Relaxed structures: CaWS4

In CaWS4, every Ca atom was replaced by Sr or Cd. Each began in the structure of CaWS4, and the atoms and the lattice relaxed within its symmetry.

CaWS4 (I41/a), relaxed in LDA (VASP):
{"group": "I4_1/a", "origin": 2, "cell": {"a": 6.084, "c": 14.569}, "sites": [["Ca", "4b", 0, 0.25, 0.625], ["S", "16f", 0.1378, 0.0178, 0.7925], ["W", "4a", 0, 0.25, 0.125]]}

CaWS4 (I41/a), relaxed in mBEEF (VASP):
{"group": "I4_1/a", "origin": 2, "cell": {"a": 6.25, "c": 15.609}, "sites": [["Ca", "4b", 0, 0.25, 0.625], ["S", "16f", 0.1384, 0.008, 0.7983], ["W", "4a", 0, 0.25, 0.125]]}

CaWS4 (I41/a), relaxed in vdW-DF2 (SIESTA):
{"group": "I4_1/a", "origin": 2, "cell": {"a": 6.344, "c": 15.618}, "sites": [["Ca", "4b", 0, 0.25, 0.625], ["S", "16f", 0.1405, 0.0114, 0.7967], ["W", "4a", 0, 0.25, 0.125]]}

SrWS4 (I41/a), relaxed in LDA (VASP):
{"group": "I4_1/a", "origin": 2, "cell": {"a": 6.201, "c": 15.224}, "sites": [["S", "16f", 0.1261, 0.0126, 0.794], ["Sr", "4b", 0, 0.25, 0.625], ["W", "4a", 0, 0.25, 0.125]]}

SrWS4 (I41/a), relaxed in mBEEF (VASP):
{"group": "I4_1/a", "origin": 2, "cell": {"a": 6.416, "c": 16.031}, "sites": [["S", "16f", 0.1265, 0.0027, 0.7989], ["Sr", "4b", 0, 0.25, 0.625], ["W", "4a", 0, 0.25, 0.125]]}

SrWS4 (I41/a), relaxed in r2SCAN+SOC (our DFT code):
{"group": "I4_1/a", "origin": 2, "cell": {"a": 6.374, "c": 15.622}, "sites": [["S", "16f", 0.1265, 0.0059, 0.7964], ["Sr", "4b", 0, 0.25, 0.625], ["W", "4a", 0, 0.25, 0.125]]}

SrWS4 (I41/a), relaxed in vdW-DF2 (SIESTA):
{"group": "I4_1/a", "origin": 2, "cell": {"a": 6.501, "c": 16.034}, "sites": [["S", "16f", 0.1272, 0.0064, 0.797], ["Sr", "4b", 0, 0.25, 0.625], ["W", "4a", 0, 0.25, 0.125]]}

CdWS4 (I41/a), relaxed in PBEsol (GPAW) (doubtful: it relaxed to a cell whose proportions differ from the given one's by over 8%):
{"group": "I4_1/a", "origin": 2, "cell": {"a": 5.396, "c": 20.823}, "sites": [["Cd", "4b", 0, 0.25, 0.625], ["S", "16f", 0.2024, 0.4955, 0.1909], ["W", "4a", 0, 0.25, 0.125]]}

CdWS4 (I41/a), relaxed in r2SCAN (our DFT code):
{"group": "I4_1/a", "origin": 2, "cell": {"a": 5.472, "c": 21.71}, "sites": [["Cd", "4b", 0, 0.25, 0.625], ["S", "16f", 0.2148, 0.48, 0.188], ["W", "4a", 0, 0.25, 0.125]]}

CdWS4 (I41/a), relaxed in LDA (VASP) (doubtful: it relaxed to a cell whose proportions differ from the given one's by over 8%):
{"group": "I4_1/a", "origin": 2, "cell": {"a": 5.351, "c": 19.825}, "sites": [["Cd", "4b", 0, 0.25, 0.625], ["S", "16f", 0.1971, 0.0019, 0.8059], ["W", "4a", 0, 0.25, 0.125]]}

CdWS4 (I41/a), relaxed in mBEEF (VASP):
{"group": "I4_1/a", "origin": 2, "cell": {"a": 5.523, "c": 22.847}, "sites": [["Cd", "4b", 0, 0.25, 0.625], ["S", "16f", 0.2158, 0.4754, 0.1841], ["W", "4a", 0, 0.25, 0.125]]}

CdWS4 (I41/a), relaxed in r2SCAN+SOC (our DFT code):
{"group": "I4_1/a", "origin": 2, "cell": {"a": 5.47, "c": 21.73}, "sites": [["Cd", "4b", 0, 0.25, 0.625], ["S", "16f", 0.2142, 0.4806, 0.1879], ["W", "4a", 0, 0.25, 0.125]]}

CdWS4 (I41/a), relaxed in vdW-DF2 (SIESTA) (doubtful: it relaxed to a cell whose proportions differ from the given one's by over 8%):
{"group": "I4_1/a", "origin": 2, "cell": {"a": 5.661, "c": 21.461}, "sites": [["Cd", "4b", 0, 0.25, 0.625], ["S", "16f", 0.1989, 0.4886, 0.1901], ["W", "4a", 0, 0.25, 0.125]]}

SrWS4 (I41/a), held on the lattice of CaWS4, relaxed in LDA (VASP):
{"group": "I4_1/a", "origin": 2, "cell": {"a": 6.083, "c": 14.57}, "sites": [["S", "16f", 0.1334, 0.0136, 0.7909], ["Sr", "4b", 0, 0.25, 0.625], ["W", "4a", 0, 0.25, 0.125]]}

SrWS4 (I41/a), held on the lattice of CaWS4, relaxed in mBEEF (VASP):
{"group": "I4_1/a", "origin": 2, "cell": {"a": 6.25, "c": 15.609}, "sites": [["S", "16f", 0.1275, 0.0076, 0.7964], ["Sr", "4b", 0, 0.25, 0.625], ["W", "4a", 0, 0.25, 0.125]]}

SrWS4 (I41/a), held on the lattice of CaWS4, relaxed in r2SCAN+SOC (our DFT code):
{"group": "I4_1/a", "origin": 2, "cell": {"a": 6.226, "c": 15.111}, "sites": [["S", "16f", 0.1298, 0.0095, 0.7938], ["Sr", "4b", 0, 0.25, 0.625], ["W", "4a", 0, 0.25, 0.125]]}

SrWS4 (I41/a), held on the lattice of CaWS4, relaxed in vdW-DF2 (SIESTA):
{"group": "I4_1/a", "origin": 2, "cell": {"a": 6.343, "c": 15.622}, "sites": [["S", "16f", 0.1304, 0.0099, 0.7948], ["Sr", "4b", 0, 0.25, 0.625], ["W", "4a", 0, 0.25, 0.125]]}
